Relaxed structures from a DFT study of Na on Mg's site in MgO (Fm-3m)

They can include metastable forms, forms that only their symmetry keeps from distorting, and reference structures, such as a clean host or a free molecule. Many lattices were held, and may come from another functional.

A supercell with the defect (31 Mg, 1 Na and 32 O atoms, charge -1), relaxed in r2SCAN:
64
Lattice="0 8.3859 0 -8.3859 0 0 0 0 8.3859" pbc="T T T"
O -6.183 -0.001 0
Mg -4.192 -0.001 0
O -2.202 -0.001 0
Mg -6.303 2.081 0
O -4.192 2.115 0
Mg -2.081 2.081 0
O 0.001 2.201 0
O -6.27 4.192 0
Mg -4.192 4.192 0
O -2.115 4.192 0
Mg 0.001 4.192 0
O 0.001 6.183 0
Mg -6.303 6.303 0
O -4.192 6.27 0
Mg -2.081 6.304 0
Na 0.001 8.385 0
Mg -6.304 -0.001 2.082
O -4.192 -0.001 2.115
Mg -2.081 -0.001 2.082
O -6.287 2.098 2.099
Mg -4.192 2.09 2.091
O -2.098 2.098 2.099
Mg 0 2.081 2.082
Mg -6.294 4.192 2.091
O -4.192 4.192 2.103
Mg -2.09 4.192 2.091
O 0.001 4.192 2.115
O -6.287 6.286 2.099
Mg -4.192 6.294 2.091
O -2.098 6.286 2.099
Mg 0.001 6.303 2.082
O 0 -0.001 2.202
O -6.27 -0.001 4.193
Mg -4.192 -0.001 4.193
O -2.115 -0.001 4.193
Mg 0.001 -0.001 4.193
Mg -6.294 2.09 4.193
O -4.192 2.103 4.193
Mg -2.09 2.091 4.193
O 0.001 2.115 4.193
O -6.282 4.192 4.193
Mg -4.192 4.192 4.193
O -2.103 4.192 4.193
Mg 0.001 4.192 4.193
Mg -6.294 6.294 4.193
O -4.192 6.282 4.193
Mg -2.09 6.294 4.193
O 0.001 6.27 4.193
O 0.001 -0.001 6.184
Mg -6.303 0 6.304
O -4.192 -0.001 6.27
Mg -2.081 0 6.304
O -6.287 2.098 6.287
Mg -4.192 2.091 6.295
O -2.098 2.098 6.287
Mg 0.001 2.081 6.304
Mg -6.294 4.192 6.295
O -4.192 4.192 6.283
Mg -2.09 4.193 6.295
O 0 4.192 6.27
O -6.287 6.287 6.287
Mg -4.192 6.294 6.295
O -2.098 6.287 6.287
Mg 0.001 6.304 6.304

A supercell with the defect (107 Mg, 1 Na and 108 O atoms, charge -1), relaxed in r2SCAN:
216
Lattice="0 12.5789 0 -12.5789 0 0 0 0 12.5789" pbc="T T T"
O -10.367 0 0
Mg -8.369 0 0
O -6.289 0 0
Mg -4.209 0 0
O -2.211 0 0
Na 0 -0.001 0
Mg -10.5 2.078 0
O -8.371 2.11 0
Mg -6.289 2.102 0
O -4.207 2.11 0
Mg -2.078 2.078 0
O 0 2.211 0
O -10.468 4.207 0
Mg -8.387 4.191 0
O -6.289 4.199 0
Mg -4.191 4.191 0
O -2.11 4.207 0
Mg 0 4.209 0
Mg -10.476 6.289 0
O -8.379 6.289 0
Mg -6.289 6.289 0
O -4.199 6.289 0
Mg -2.102 6.289 0
O 0 6.289 0
O -10.468 8.371 0
Mg -8.387 8.387 0
O -6.289 8.379 0
Mg -4.191 8.387 0
O -2.11 8.371 0
Mg 0 8.369 0
O 0 10.367 0
Mg -10.5 10.5 0
O -8.371 10.468 0
Mg -6.289 10.476 0
O -4.207 10.468 0
Mg -2.078 10.501 0
Mg -10.5 0 2.078
O -8.371 0 2.11
Mg -6.289 0 2.103
O -4.207 0 2.11
Mg -2.078 0 2.078
O -10.478 2.1 2.1
Mg -8.388 2.092 2.093
O -6.289 2.1 2.1
Mg -4.19 2.092 2.093
O -2.1 2.1 2.1
Mg 0 2.078 2.078
Mg -10.486 4.19 2.093
O -8.383 4.195 2.1
Mg -6.289 4.192 2.096
O -4.195 4.195 2.1
Mg -2.092 4.19 2.093
O 0 4.207 2.11
O -10.479 6.289 2.1
Mg -8.386 6.289 2.096
O -6.289 6.289 2.099
Mg -4.192 6.289 2.096
O -2.1 6.289 2.1
Mg 0 6.289 2.103
Mg -10.486 8.388 2.093
O -8.383 8.383 2.1
Mg -6.289 8.386 2.096
O -4.195 8.383 2.1
Mg -2.092 8.388 2.093
O 0 8.371 2.11
O -10.478 10.478 2.1
Mg -8.388 10.486 2.093
O -6.289 10.479 2.1
Mg -4.19 10.486 2.093
O -2.1 10.478 2.1
Mg 0 10.501 2.078
O 0 0 2.211
O -10.468 0 4.207
Mg -8.387 0 4.191
O -6.289 0 4.199
Mg -4.191 0 4.191
O -2.11 0 4.207
Mg 0 0 4.209
Mg -10.486 2.092 4.19
O -8.383 2.1 4.195
Mg -6.289 2.096 4.192
O -4.195 2.1 4.195
Mg -2.092 2.092 4.19
O 0 2.11 4.207
O -10.479 4.195 4.195
Mg -8.387 4.191 4.192
O -6.289 4.195 4.195
Mg -4.191 4.191 4.192
O -2.1 4.195 4.195
Mg 0 4.191 4.191
Mg -10.482 6.289 4.192
O -8.384 6.289 4.195
Mg -6.289 6.289 4.193
O -4.195 6.289 4.195
Mg -2.096 6.289 4.192
O 0 6.289 4.199
O -10.479 8.383 4.195
Mg -8.387 8.387 4.192
O -6.289 8.384 4.195
Mg -4.191 8.387 4.192
O -2.1 8.383 4.195
Mg 0 8.387 4.191
Mg -10.486 10.486 4.19
O -8.383 10.479 4.195
Mg -6.289 10.482 4.192
O -4.195 10.479 4.195
Mg -2.092 10.486 4.19
O 0 10.468 4.207
Mg -10.476 0 6.289
O -8.379 0 6.289
Mg -6.289 0 6.289
O -4.199 0 6.289
Mg -2.102 0 6.289
O 0 0 6.289
O -10.479 2.1 6.289
Mg -8.386 2.096 6.289
O -6.289 2.099 6.289
Mg -4.192 2.096 6.289
O -2.1 2.1 6.289
Mg 0 2.102 6.29
Mg -10.482 4.192 6.289
O -8.384 4.195 6.289
Mg -6.289 4.193 6.289
O -4.195 4.195 6.289
Mg -2.096 4.192 6.289
O 0 4.199 6.289
O -10.479 6.289 6.289
Mg -8.386 6.289 6.289
O -6.289 6.289 6.289
Mg -4.193 6.289 6.289
O -2.099 6.289 6.289
Mg 0 6.289 6.289
Mg -10.482 8.386 6.289
O -8.384 8.384 6.289
Mg -6.289 8.386 6.289
O -4.195 8.384 6.289
Mg -2.096 8.386 6.289
O 0 8.379 6.289
O -10.479 10.479 6.289
Mg -8.386 10.482 6.289
O -6.289 10.479 6.289
Mg -4.192 10.482 6.289
O -2.1 10.479 6.289
Mg 0 10.476 6.289
O -10.468 0 8.372
Mg -8.387 0 8.388
O -6.289 0 8.379
Mg -4.191 0 8.388
O -2.11 0 8.371
Mg 0 0 8.37
Mg -10.486 2.092 8.389
O -8.383 2.1 8.384
Mg -6.289 2.096 8.387
O -4.195 2.1 8.384
Mg -2.092 2.092 8.389
O 0 2.11 8.372
O -10.479 4.195 8.384
Mg -8.387 4.191 8.387
O -6.289 4.195 8.384
Mg -4.191 4.191 8.387
O -2.1 4.195 8.384
Mg 0 4.191 8.388
Mg -10.482 6.289 8.387
O -8.384 6.289 8.384
Mg -6.289 6.289 8.386
O -4.195 6.289 8.384
Mg -2.096 6.289 8.387
O 0 6.289 8.379
O -10.479 8.383 8.384
Mg -8.387 8.387 8.387
O -6.289 8.384 8.384
Mg -4.191 8.387 8.387
O -2.1 8.383 8.384
Mg 0 8.387 8.388
Mg -10.486 10.486 8.389
O -8.383 10.479 8.384
Mg -6.289 10.482 8.387
O -4.195 10.479 8.384
Mg -2.092 10.486 8.389
O 0 10.468 8.371
O 0 0 10.368
Mg -10.5 0 10.501
O -8.371 0 10.469
Mg -6.289 0 10.476
O -4.207 0 10.469
Mg -2.078 0 10.501
O -10.478 2.1 10.479
Mg -8.388 2.093 10.486
O -6.289 2.1 10.479
Mg -4.19 2.092 10.486
O -2.1 2.1 10.479
Mg 0 2.078 10.501
Mg -10.486 4.19 10.486
O -8.383 4.195 10.479
Mg -6.289 4.192 10.482
O -4.195 4.195 10.479
Mg -2.092 4.19 10.486
O 0 4.207 10.469
O -10.479 6.289 10.479
Mg -8.386 6.289 10.483
O -6.289 6.289 10.479
Mg -4.192 6.289 10.482
O -2.1 6.289 10.479
Mg 0 6.289 10.476
Mg -10.486 8.389 10.486
O -8.383 8.383 10.479
Mg -6.289 8.386 10.482
O -4.195 8.383 10.479
Mg -2.092 8.389 10.486
O 0 8.371 10.469
O -10.479 10.478 10.479
Mg -8.388 10.486 10.486
O -6.289 10.479 10.479
Mg -4.19 10.486 10.486
O -2.1 10.479 10.479
Mg 0 10.501 10.501

A supercell with the defect (31 Mg, 1 Na and 32 O atoms, charge -1), relaxed in HSE06 with r2SCAN's correction to the forces for the k-mesh:
64
Lattice="0 8.3936 0 -8.3936 0 0 0 0 8.3936" pbc="T T T"
O -6.186 -0.001 0
Mg -4.196 -0.001 0
O -2.206 -0.001 0
Mg -6.308 2.084 0
O -4.196 2.118 0
Mg -2.084 2.084 0
O 0.001 2.206 0
O -6.275 4.196 0
Mg -4.196 4.196 0
O -2.118 4.196 0
Mg 0.001 4.196 0
O 0.001 6.186 0
Mg -6.308 6.308 0
O -4.196 6.275 0
Mg -2.084 6.308 0
Na -8.392 8.392 -0.001
Mg -6.308 -0.001 2.084
O -4.196 -0.001 2.118
Mg -2.084 -0.001 2.084
O -6.292 2.1 2.101
Mg -4.196 2.093 2.093
O -2.1 2.1 2.101
Mg 0.001 2.084 2.084
Mg -6.3 4.196 2.093
O -4.196 4.196 2.106
Mg -2.093 4.196 2.093
O 0.001 4.196 2.118
O -6.292 6.292 2.101
Mg -4.196 6.3 2.093
O -2.1 6.292 2.101
Mg 0.001 6.308 2.084
O 0.001 -0.001 2.206
O -6.275 -0.001 4.197
Mg -4.196 -0.001 4.197
O -2.118 -0.001 4.197
Mg 0.001 -0.001 4.197
Mg -6.3 2.093 4.197
O -4.196 2.105 4.197
Mg -2.093 2.093 4.197
O 0.001 2.118 4.197
O -6.288 4.196 4.197
Mg -4.196 4.196 4.197
O -2.105 4.196 4.197
Mg 0.001 4.196 4.197
Mg -6.3 6.3 4.197
O -4.196 6.288 4.197
Mg -2.093 6.3 4.197
O 0.001 6.275 4.197
O 0.001 -0.001 6.187
Mg -6.308 -0.001 6.309
O -4.196 -0.001 6.275
Mg -2.084 -0.001 6.309
O -6.292 2.1 6.293
Mg -4.196 2.093 6.3
O -2.1 2.1 6.293
Mg 0.001 2.084 6.309
Mg -6.3 4.196 6.3
O -4.196 4.196 6.288
Mg -2.093 4.196 6.3
O 0.001 4.196 6.275
O -6.292 6.292 6.293
Mg -4.196 6.3 6.3
O -2.1 6.292 6.293
Mg 0.001 6.308 6.309

A supercell with the defect (31 Mg, 1 Na and 32 O atoms, charge -1), relaxed in PBEsol with r2SCAN's correction to the forces for the k-mesh:
64
Lattice="0 8.4158 0 -8.4158 0 0 0 0 8.4158" pbc="T T T"
O -6.204 -0.001 0
Mg -4.207 -0.001 0
O -2.21 -0.001 0
Mg -6.325 2.089 0
O -4.207 2.123 0
Mg -2.089 2.089 0
O 0.001 2.21 0
O -6.292 4.207 0
Mg -4.207 4.207 0
O -2.123 4.207 0
Mg 0.001 4.207 0
O 0.001 6.204 0
Mg -6.325 6.325 0
O -4.207 6.292 0
Mg -2.089 6.325 0
Na -8.415 8.414 -0.001
Mg -6.325 -0.001 2.09
O -4.207 -0.001 2.123
Mg -2.089 -0.001 2.09
O -6.309 2.106 2.106
Mg -4.207 2.098 2.099
O -2.106 2.106 2.106
Mg 0.001 2.089 2.09
Mg -6.317 4.207 2.099
O -4.207 4.207 2.111
Mg -2.098 4.207 2.099
O 0.001 4.207 2.123
O -6.309 6.309 2.106
Mg -4.207 6.317 2.099
O -2.106 6.309 2.106
Mg 0.001 6.325 2.09
O 0.001 -0.001 2.211
O -6.292 -0.001 4.208
Mg -4.207 -0.001 4.208
O -2.123 -0.001 4.208
Mg 0.001 -0.001 4.208
Mg -6.317 2.098 4.208
O -4.207 2.11 4.208
Mg -2.098 2.098 4.208
O 0.001 2.123 4.208
O -6.304 4.207 4.208
Mg -4.207 4.207 4.208
O -2.11 4.207 4.208
Mg 0 4.207 4.208
Mg -6.317 6.317 4.208
O -4.207 6.304 4.208
Mg -2.098 6.317 4.208
O 0.001 6.292 4.208
O 0.001 -0.001 6.205
Mg -6.325 -0.001 6.326
O -4.207 -0.001 6.292
Mg -2.089 -0.001 6.326
O -6.309 2.106 6.309
Mg -4.207 2.098 6.317
O -2.106 2.106 6.309
Mg 0.001 2.089 6.326
Mg -6.317 4.207 6.317
O -4.207 4.207 6.305
Mg -2.098 4.207 6.317
O 0.001 4.207 6.292
O -6.309 6.309 6.309
Mg -4.207 6.317 6.317
O -2.106 6.309 6.309
Mg 0.001 6.325 6.326
